Monoclinic CoRh3As4 from first principles

CoRh3As4 was built from RhAs (Pnma) by replacing 25% of the Rh by Co in an ordered pattern.

Structure relaxed by r2SCAN in a DFT program. Relaxed separately: PBEsol and the machine-learned potential PET-OMat-S.

Computing times, on virtual CPUs of a shared AMD EPYC server
Method | k-points | One run
r2SCAN | 7×11×7 | 3.1 min on 1 CPU
PBEsol | 7×11×7 | 2.2 min on 1 CPU
r2SCAN+rVV10 | 7×11×7 | 1.8 min on 1 CPU
PET-OMat-S | n/a | under 1 s on 1 CPU
One run is the wall time to compute the 8-atom cell from scratch, at fixed geometry with those k-points, plus any analysis of its bands, orbitals and charges, which differs between methods.

The properties listed below are for a state with no moment on Co. The density of states is a broadened average over interpolated bands, and can be 20% or more from the value at the Fermi level itself.

Property | r2SCAN | PBEsol | PET-OMat-S
Formation energy (eV/atom) | −0.430 | −0.456 | −0.409
Volume per atom (Å³) | 15.02 | 14.72 | 15.37
Bulk modulus (GPa) | n/a | 180 | 153
Density of states within 0.4 eV of E_F (states/eV per atom) | 0.47 | 0.50 | n/a
Shear modulus (GPa) | n/a | 72 | 59
Debye temperature from elasticity (K) | n/a | 375 | 343

It has no band gap in r2SCAN, and the states at the Fermi level are mainly Rh d, Co d and As p.

At 0 K, r2SCAN finds no imaginary vibration at the zone centre. Its r2SCAN energy of mixing from RhAs and CoAs in the Pnma structure is +17 meV/atom.

The crystal is monoclinic (Pm). Its primitive cell in fractional coordinates:
a, b, c = 5.586, 3.569, 6.027 Å; α, β, γ = 90°, 89.95°, 90°
As 0.6905 0.25 0.0785
As 0.3119 0.75 0.9034
As 0.7894 0.75 0.5939
As 0.201 0.25 0.4226
Co 0.4997 0.25 0.6985
Rh 0.501 0.75 0.3067
Rh 0.0043 0.75 0.1953
Rh 0.0022 0.25 0.8011